Relaxed structures: Be17Hf2

One point defect at a time was put into Be17Hf2: Be vacancy (10-fold site); Be vacancy (12-fold site); Hf vacancy. The perfect cell has 38 atoms. Its lattice was held, and the atoms relaxed.

Be17Hf2 (R-3m), relaxed in r2SCAN (our DFT code):
{"group": "R-3m", "cell": {"a": 7.467, "c": 10.895}, "sites": [["Be", "6c", 0, 0, 0.097], ["Be", "9d", 0, 0.5, 0.5], ["Be", "18f", 0, 0.2887, 0], ["Be", "18h", 0.0021, 0.5011, 0.1573], ["Hf", "6c", 0, 0, 0.3378]]}

Be17Hf2 (R-3m), relaxed in PBEsol (GPAW):
{"group": "R-3m", "cell": {"a": 7.468, "c": 10.895}, "sites": [["Be", "6c", 0, 0, 0.0973], ["Be", "9d", 0, 0.5, 0.5], ["Be", "18f", 0, 0.2895, 0], ["Be", "18h", 0.0025, 0.5012, 0.157], ["Hf", "6c", 0, 0, 0.3378]]}

Be17Hf2 (R-3m), relaxed in r2SCAN+SOC (our DFT code):
{"group": "R-3m", "cell": {"a": 7.465, "c": 10.892}, "sites": [["Be", "6c", 0, 0, 0.0971], ["Be", "9d", 0, 0.5, 0.5], ["Be", "18f", 0, 0.2888, 0], ["Be", "18h", 0.0022, 0.5011, 0.1573], ["Hf", "6c", 0, 0, 0.3378]]}

A neutral Be vacancy (10-fold site) in Be17Hf2 (R-3m), 38-atom cell, relaxed in r2SCAN (our DFT code):
{"group": "C2/m", "cell": {"a": 12.933, "b": 7.467, "c": 8.446, "beta": 120.69}, "sites": [["Be", "2d", 0, 0.5, 0.5], ["Be", "4e", 0.25, 0.25, 0], ["Be", "4f", 0.25, 0.25, 0.5], ["Be", "4i", 0.1687, 0, 0.5089], ["Be", "4i", 0.17, 0.5, 0.0138], ["Be", "4i", 0.2027, 0, 0.1024], ["Be", "4i", 0.2037, 0.5, 0.6068], ["Be", "8j", 0.0778, 0.2469, 0.9844], ["Be", "8j", 0.0787, 0.2499, 0.4865], ["Be", "8j", 0.103, 0.1426, 0.2465], ["Be", "8j", 0.1061, 0.3565, 0.7504], ["Be", "8j", 0.2476, 0.2839, 0.247], ["Hf", "4i", 0.081, 0.5, 0.2413], ["Hf", "4i", 0.0831, 0, 0.7391]]}

A neutral Be vacancy (10-fold site) in Be17Hf2 (R-3m), 38-atom cell, relaxed in PBEsol (GPAW):
{"group": "C2/m", "cell": {"a": 12.934, "b": 7.468, "c": 8.447, "beta": 120.69}, "sites": [["Be", "2d", 0, 0.5, 0.5], ["Be", "4e", 0.25, 0.25, 0], ["Be", "4f", 0.25, 0.25, 0.5], ["Be", "4i", 0.1687, 0, 0.5094], ["Be", "4i", 0.1699, 0.5, 0.0143], ["Be", "4i", 0.2023, 0, 0.1021], ["Be", "4i", 0.2035, 0.5, 0.6063], ["Be", "8j", 0.0775, 0.247, 0.984], ["Be", "8j", 0.0785, 0.2495, 0.4861], ["Be", "8j", 0.1025, 0.1429, 0.2461], ["Be", "8j", 0.1056, 0.3561, 0.7504], ["Be", "8j", 0.2476, 0.2848, 0.2471], ["Hf", "4i", 0.0809, 0.5, 0.2412], ["Hf", "4i", 0.0831, 0, 0.7391]]}

A neutral Be vacancy (10-fold site) in Be17Hf2 (R-3m), 38-atom cell, relaxed in r2SCAN+SOC (our DFT code):
{"group": "C2/m", "cell": {"a": 12.929, "b": 7.465, "c": 8.444, "beta": 120.69}, "sites": [["Be", "2a", 0, 0, 0], ["Be", "4e", 0.25, 0.25, 0], ["Be", "4f", 0.25, 0.25, 0.5], ["Be", "4i", 0.1687, 0.5, 0.0088], ["Be", "4i", 0.1699, 0, 0.5138], ["Be", "4i", 0.2027, 0.5, 0.6023], ["Be", "4i", 0.2037, 0, 0.1068], ["Be", "8j", 0.0777, 0.253, 0.4844], ["Be", "8j", 0.0787, 0.2502, 0.9865], ["Be", "8j", 0.1029, 0.3574, 0.7465], ["Be", "8j", 0.106, 0.1435, 0.2504], ["Be", "8j", 0.2476, 0.2161, 0.7471], ["Hf", "4i", 0.0809, 0, 0.7412], ["Hf", "4i", 0.0831, 0.5, 0.2391]]}

A neutral Be vacancy (12-fold site) in Be17Hf2 (R-3m), 38-atom cell, relaxed in r2SCAN (our DFT code):
{"group": "C2", "cell": {"a": 12.933, "b": 7.467, "c": 8.446, "beta": 120.69}, "sites": [["Be", "2a", 0, 0.2893, 0], ["Be", "2a", 0, 0.7112, 0], ["Be", "2b", 0, 0.2102, 0.5], ["Be", "4c", 0.0004, 0.2503, 0.7508], ["Be", "4c", 0.002, 0.7508, 0.7466], ["Be", "4c", 0.0467, 0.0011, 0.1458], ["Be", "4c", 0.0494, 0.494, 0.6467], ["Be", "4c", 0.0785, 0.5015, 0.2378], ["Be", "4c", 0.0828, 0.0038, 0.7426], ["Be", "4c", 0.1437, 0.8557, 0.9994], ["Be", "4c", 0.1439, 0.6426, 0.5006], ["Be", "4c", 0.1443, 0.3558, 0.5001], ["Be", "4c", 0.1445, 0.1452, 0.0011], ["Be", "4c", 0.1716, 0.7486, 0.2684], ["Be", "4c", 0.1725, 0.2496, 0.766], ["Be", "4c", 0.1732, 0.2506, 0.2661], ["Be", "4c", 0.1736, 0.751, 0.7667], ["Be", "4c", 0.2493, 0.5003, 0.7492], ["Hf", "4c", 0.1646, 0.9971, 0.5075], ["Hf", "4c", 0.1687, 0.502, 0.0065]]}

A neutral Be vacancy (12-fold site) in Be17Hf2 (R-3m), 38-atom cell, relaxed in PBEsol (GPAW):
{"group": "C2", "cell": {"a": 12.934, "b": 7.468, "c": 8.447, "beta": 120.69}, "sites": [["Be", "2a", 0, 0.2903, 0], ["Be", "2a", 0, 0.7104, 0], ["Be", "2b", 0, 0.2095, 0.5], ["Be", "4c", 0.0004, 0.2503, 0.7507], ["Be", "4c", 0.002, 0.7507, 0.7462], ["Be", "4c", 0.0469, 0.001, 0.1463], ["Be", "4c", 0.0495, 0.4943, 0.647], ["Be", "4c", 0.0786, 0.5016, 0.2374], ["Be", "4c", 0.0826, 0.0036, 0.7416], ["Be", "4c", 0.144, 0.8553, 0.9992], ["Be", "4c", 0.1441, 0.6429, 0.5008], ["Be", "4c", 0.1447, 0.3554, 0.5001], ["Be", "4c", 0.1448, 0.1456, 0.001], ["Be", "4c", 0.1717, 0.7484, 0.2688], ["Be", "4c", 0.1727, 0.2494, 0.7664], ["Be", "4c", 0.1734, 0.2511, 0.2665], ["Be", "4c", 0.1737, 0.7513, 0.7668], ["Be", "4c", 0.2494, 0.5003, 0.7493], ["Hf", "4c", 0.1647, 0.9971, 0.5076], ["Hf", "4c", 0.1688, 0.502, 0.0066]]}

A neutral Be vacancy (12-fold site) in Be17Hf2 (R-3m), 38-atom cell, relaxed in r2SCAN+SOC (our DFT code):
{"group": "C2", "cell": {"a": 12.929, "b": 7.465, "c": 8.444, "beta": 120.69}, "sites": [["Be", "2a", 0, 0.2895, 0], ["Be", "2a", 0, 0.7111, 0], ["Be", "2b", 0, 0.2101, 0.5], ["Be", "4c", 0.0004, 0.2503, 0.7508], ["Be", "4c", 0.002, 0.7507, 0.7467], ["Be", "4c", 0.0467, 0.0011, 0.1459], ["Be", "4c", 0.0494, 0.4939, 0.6467], ["Be", "4c", 0.0785, 0.5015, 0.2378], ["Be", "4c", 0.0828, 0.0037, 0.7425], ["Be", "4c", 0.1437, 0.8557, 0.9994], ["Be", "4c", 0.1439, 0.6426, 0.5006], ["Be", "4c", 0.1442, 0.3558, 0.5], ["Be", "4c", 0.1445, 0.1453, 0.0011], ["Be", "4c", 0.1716, 0.7486, 0.2684], ["Be", "4c", 0.1725, 0.2495, 0.766], ["Be", "4c", 0.1732, 0.2508, 0.2661], ["Be", "4c", 0.1736, 0.7511, 0.7668], ["Be", "4c", 0.2493, 0.5003, 0.7493], ["Hf", "4c", 0.1646, 0.9971, 0.5076], ["Hf", "4c", 0.1688, 0.502, 0.0065]]}

A neutral Hf vacancy in Be17Hf2 (R-3m), 38-atom cell, relaxed in r2SCAN (our DFT code):
{"group": "R3m", "cell": {"a": 7.467, "c": 21.79}, "sites": [["Be", "3a", 0, 0, 0.0478], ["Be", "3a", 0, 0, 0.4508], ["Be", "3a", 0, 0, 0.5486], ["Be", "3a", 0, 0, 0.948], ["Be", "9b", 0.0023, 0.5012, 0.9206], ["Be", "9b", 0.0031, 0.5015, 0.7512], ["Be", "9b", 0.0052, 0.5026, 0.422], ["Be", "9b", 0.009, 0.5045, 0.0767], ["Be", "9b", 0.011, 0.5055, 0.2517], ["Be", "9b", 0.1693, 0.3385, 0.9125], ["Be", "18c", 0.0005, 0.2865, 0.9998], ["Be", "18c", 0.006, 0.3009, 0.5002], ["Hf", "3a", 0, 0, 0.1688], ["Hf", "3a", 0, 0, 0.3309], ["Hf", "3a", 0, 0, 0.6692]]}

A neutral Hf vacancy in Be17Hf2 (R-3m), 38-atom cell, relaxed in PBEsol (GPAW):
{"group": "R3m", "cell": {"a": 7.468, "c": 21.791}, "sites": [["Be", "3a", 0, 0, 0.0478], ["Be", "3a", 0, 0, 0.4507], ["Be", "3a", 0, 0, 0.5488], ["Be", "3a", 0, 0, 0.9477], ["Be", "9b", 0.0027, 0.5014, 0.9207], ["Be", "9b", 0.0032, 0.5016, 0.7513], ["Be", "9b", 0.006, 0.503, 0.4221], ["Be", "9b", 0.0088, 0.5044, 0.0766], ["Be", "9b", 0.0111, 0.5055, 0.2517], ["Be", "9b", 0.1694, 0.3389, 0.9124], ["Be", "18c", 0.0005, 0.2873, 0.9999], ["Be", "18c", 0.0063, 0.3023, 0.5002], ["Hf", "3a", 0, 0, 0.1687], ["Hf", "3a", 0, 0, 0.3309], ["Hf", "3a", 0, 0, 0.6692]]}

A neutral Hf vacancy in Be17Hf2 (R-3m), 38-atom cell, relaxed in r2SCAN+SOC (our DFT code):
{"group": "R3m", "cell": {"a": 7.465, "c": 21.783}, "sites": [["Be", "3a", 0, 0, 0.0478], ["Be", "3a", 0, 0, 0.4508], ["Be", "3a", 0, 0, 0.5486], ["Be", "3a", 0, 0, 0.948], ["Be", "9b", 0.0023, 0.5011, 0.9206], ["Be", "9b", 0.0032, 0.5016, 0.7512], ["Be", "9b", 0.0053, 0.5027, 0.422], ["Be", "9b", 0.0091, 0.5045, 0.0767], ["Be", "9b", 0.0109, 0.5054, 0.2517], ["Be", "9b", 0.1693, 0.3387, 0.9125], ["Be", "18c", 0.0005, 0.2866, 0.9998], ["Be", "18c", 0.006, 0.301, 0.5002], ["Hf", "3a", 0, 0, 0.1687], ["Hf", "3a", 0, 0, 0.3309], ["Hf", "3a", 0, 0, 0.6692]]}
